Magnetic moments of Cs4CaNi3F12 (R-3m)

The starting structure is that of Cs4CaMg3F12 (R-3m), with Mg replaced by Ni.

VASP relaxed the atoms and the lattice in PBE+U, with PBE PAW potentials (F, Ca_pv, Ni_pv, Cs_sv), a 520 eV cutoff, Gaussian smearing of 0.05 eV, U = 6.2 eV on Ni d and 4×4×4 k-points along the computed cell's own vectors. r2SCAN was run once at that geometry, with no U, from the same starting spins. The spins are collinear and spin–orbit coupling is left out, so no moment has an orbital part. An atom's moment is the part within a sphere round it, so the atoms' moments needn't add up to the cell's. In a test, such moments on V to Ni lay typically 0.2 to 0.4 μB from measured ordered moments. In a test, a search of spin orders like the one below ended with antiparallel spins for three in four known antiferromagnets, and with parallel ones for seven in eight ferromagnets.

Computing times, on virtual CPUs of a shared Intel Xeon server
Method | k-points | Work | Runs | Total CPU time
PBE+U (VASP) | 4×4×4 | 1 cell of 20 atoms, relaxed | 4 | 2.8 h
r2SCAN (VASP) | 4×4×4 | 1 cell of 20 atoms, fixed geometry | 1 | 1.9 h
A total includes any relaxation, mostly from another method's geometry, and further runs for band edges, spin states, other properties or references, whose cells and meshes can differ.

The PBE+U formation energy is against the pure elements, each relaxed by the same method but with no U on Ni. It includes the fitted corrections of Wang et al. (2021) that the Materials Project uses: −0.462 eV for each F and −2.541 eV for each Ni. In a test on known compounds, such values lay typically 0.05 eV per atom from measured enthalpies, and over 0.18 in one case of ten. It doesn't show whether the crystal is stable against other compounds.

The crystal is trigonal, R-3m (No. 166, hexagonal axes), with a = 6.304 Å, c = 30.462 Å. These and the sites are of the conventional cell, and the computed one has 20 atoms.

Element | Site | Position | Spin moment in PBE+U (μB) | Spin moment in r2SCAN (μB)
F | 18h | 0.1746, 0.3493, 0.0417 | 0.02 | 0.03
F | 18h | 0.0514, 0.5257, 0.1230 | 0.05 | 0.08
Ca | 3a | 0, 0, 0 | 0.02 | 0.02
Ni | 3b | 0, 0, 1/2 | 1.82 | 1.74
Ni | 6c | 0, 0, 0.4099 | 1.84 | 1.76
Cs | 6c | 0, 0, 0.1308 | 0.00 | 0.00
Cs | 6c | 0, 0, 0.2846 | 0.00 | 0.00

Net spin moment of the 20-atom cell: PBE+U gives 6.00 μB, r2SCAN gives 6.00 μB
Formation energy: PBE+U gives −2.925 eV/atom
Volume: PBE+U gives 17.47 Å³ per atom

In PBE+U the state given has parallel spins, and a gap at the computed k-points. Its spins started with sizes of 3 μB on Ni. The crystal was first relaxed from a start with parallel spins, and two other patterns of signs were then tried at that geometry. The first state is the one given. The nearest other had antiparallel spins that don't cancel, with a net moment of 2.00 μB for this cell, and lay within 1 meV per atom of Ni of it, above or below. So small a difference leaves the true order open. The relaxation kept the symmetry of the atoms and their starting spins. Any distortions of under 0.02 Å were then averaged out.